CsRbK2Br4 (P2/m)

This crystal was built from CsRbK2Cl4 (P2/m) by replacing Cl by Br.

How was it computed?
Our DFT code relaxed the cell in r2SCAN, with our DFT code's soft PAW datasets, plane waves to 500 eV, Gaussian smearing of 0.02 eV. A copy was also relaxed with the hybrid HSE06 (our DFT code) and PBEsol (our DFT code).

Computing times, on virtual CPUs of a shared AMD EPYC server
Method | k-points | One run
r2SCAN (our DFT code) | 4×6×4 | 76 s on 1 CPU
PBEsol (our DFT code) | 4×6×4 | 44 s on 1 CPU
TPSS (VASP) | 4×6×4 | not given
DSH (VASP) | 2×3×2 | not given
HSE06 (our DFT code) | 2×4×2 | 1.7 min on 1 CPU
One run is the wall time to compute the 8-atom cell from scratch, at fixed geometry with those k-points, plus any analysis of its bands, orbitals and charges, which differs between methods. One run of DSH (VASP) leaves out the run for its permittivity. Semilocal runs correct the energies, forces and stresses of HSE06 (our DFT code) for a coarse k-mesh, and a single run's time leaves them out.

The formation energy's elemental references include the Br2 molecule. The HSE06 k-mesh is coarse, which can put its gap about 0.05 eV off.

Where are the atoms?
The crystal is monoclinic (P2/m). Its primitive cell in fractional coordinates:
a, b, c = 8.396, 4.838, 8.455 Å; α, β, γ = 90°, 109.27°, 90°
Br 0.2511 0 0.7329
Br 0.7489 0 0.2671
Br 0.2647 0.5 0.2731
Br 0.7353 0.5 0.7269
K 0 0.5 0.5
K 0.5 0 0.5
Rb 0.5 0.5 0
Cs 0 0 0

Cs has 6 Br at 3.56 to 3.57 Å; K has 6 Br at 3.31 to 3.38 Å; Rb has 6 Br at 3.49 to 3.50 Å.

What is known of its stability?
At 0 K, r2SCAN finds no imaginary vibration at the zone centre.

What does the calculation predict?
Band gap (eV): r2SCAN gives 4.89, HSE06 gives 5.38, PBEsol gives 4.23
Formation energy (eV/atom): r2SCAN gives −2.078, HSE06 gives −1.931, PBEsol gives −1.859
Volume per atom (Å³): r2SCAN gives 40.52, HSE06 gives 41.42, PBEsol gives 39.13
Mean static permittivity: r2SCAN gives 5.1, PBEsol gives 5.6
Bulk modulus (GPa): HSE06 gives 13, PBEsol gives 14
Harmonic-mean electron mass (m_e): r2SCAN gives 0.389, HSE06 gives 0.386, PBEsol gives 0.368

In r2SCAN the gap is direct; the valence edge is mainly Br p; the conduction edge is mainly K s, Cs s and Rb s. The hybrid DSH in the program VASP disagrees on the band gap, giving 7.61 eV.